Computed properties of TaWCSi (C2/m)

The starting structure is that of TaC (Fm-3m), with 1/2 of the C replaced by Si and 1/2 of the Ta replaced by W in one ordered arrangement.

Method
PBEsol: plane-wave DFT (VASP), gave the structure
MACE-MPA-0: machine-learned potential, relaxed for itself

Computing times, on virtual CPUs of a shared server
Method | k-points | One run
PBEsol (VASP) | 13×13×7 | 3.4 min on 6 CPUs
SCAN (VASP) | 13×13×7 | 2.8 min on 16 CPUs
MACE-MPA-0 | n/a | under 1 s on 1 CPU
One run is the wall time to compute the 8-atom cell from scratch, at fixed geometry with those k-points, plus any analysis of its bands, orbitals and charges, which differs between methods.

The density of states is a broadened average over interpolated bands, and can be 20% or more from the value at the Fermi level itself. The formation energy's elemental references include diamond-cubic C.

Structure
Monoclinic, C2/m (No. 12), with a = 11.132 Å, b = 3.087 Å, c = 6.299 Å, β = 108.0°
C 4i (0.1091, 0, 0.878)
Si 4i (0.3354, 0, 0.600)
Ta 2b (0, 1/2, 0), 2c (0, 0, 1/2)
W 4i (0.2740, 0, 0.185)

Stability
At 0 K, MACE-MPA-0 finds it unstable, with imaginary vibration in a supercell of 64 atoms (down to 51i cm⁻¹).

Properties
Method | Formation energy (eV/atom) | Volume per atom (Å³) | Bulk modulus (GPa) | Density of states at E_F (states/eV per atom)
PBEsol | −0.221 | 12.87 | n/a | 0.40
MACE-MPA-0 | −0.186 | 12.93 | 258 | n/a

It has no band gap in PBEsol, and the states at the Fermi level are mainly Ta d and W d.